Relaxed structures: CoIn2

In CoIn2, every In atom was replaced by Al or Cd. Each began in the structure of CoIn2, and the atoms and the lattice relaxed within its symmetry.

CoIn2 (C2/c), relaxed in PBEsol (GPAW):
{"group": "C2/c", "cell": {"a": 5.147, "b": 9.362, "c": 9.139, "beta": 106.22}, "sites": [["Co", "8f", 0.1287, 0.1253, 0.007], ["In", "4e", 0, 0.033, 0.25], ["In", "4e", 0, 0.2833, 0.75], ["In", "8f", 0.0903, 0.3752, 0.4294]]}

CoIn2 (C2/c), relaxed in RPBE (SIESTA):
{"group": "C2/c", "cell": {"a": 5.309, "b": 9.629, "c": 9.426, "beta": 106.26}, "sites": [["Co", "8f", 0.1286, 0.1252, 0.0069], ["In", "4e", 0, 0.0334, 0.25], ["In", "4e", 0, 0.2836, 0.75], ["In", "8f", 0.09, 0.3751, 0.4292]]}

CoCd2 (started in Fddd), spin-polarized, relaxed in RPBE (SIESTA):
{"group": "C2/c", "cell": {"a": 5.344, "b": 9.106, "c": 9.669, "beta": 105.99}, "sites": [["Cd", "4e", 0, 0.0397, 0.75], ["Cd", "4e", 0, 0.29, 0.25], ["Cd", "8f", 0.0854, 0.375, 0.9207], ["Co", "8f", 0.127, 0.125, 0.5041]]}

CoAl2 (C2/c), held on the lattice of CoIn2, relaxed in PBEsol (GPAW):
{"group": "C2/c", "cell": {"a": 5.147, "b": 9.362, "c": 9.139, "beta": 106.22}, "sites": [["Al", "4e", 0, 0.0237, 0.25], ["Al", "4e", 0, 0.2739, 0.75], ["Al", "8f", 0.1103, 0.3753, 0.4689], ["Co", "8f", 0.1279, 0.1252, 0.0048]]}

CoAl2 (C2/c), held on the lattice of CoIn2, relaxed in RPBE (SIESTA):
{"group": "C2/c", "cell": {"a": 5.309, "b": 9.629, "c": 9.426, "beta": 106.25}, "sites": [["Al", "4e", 0, 0.0205, 0.25], ["Al", "4e", 0, 0.2705, 0.75], ["Al", "8f", 0.1175, 0.3751, 0.4841], ["Co", "8f", 0.1261, 0.1251, 0.0017]]}
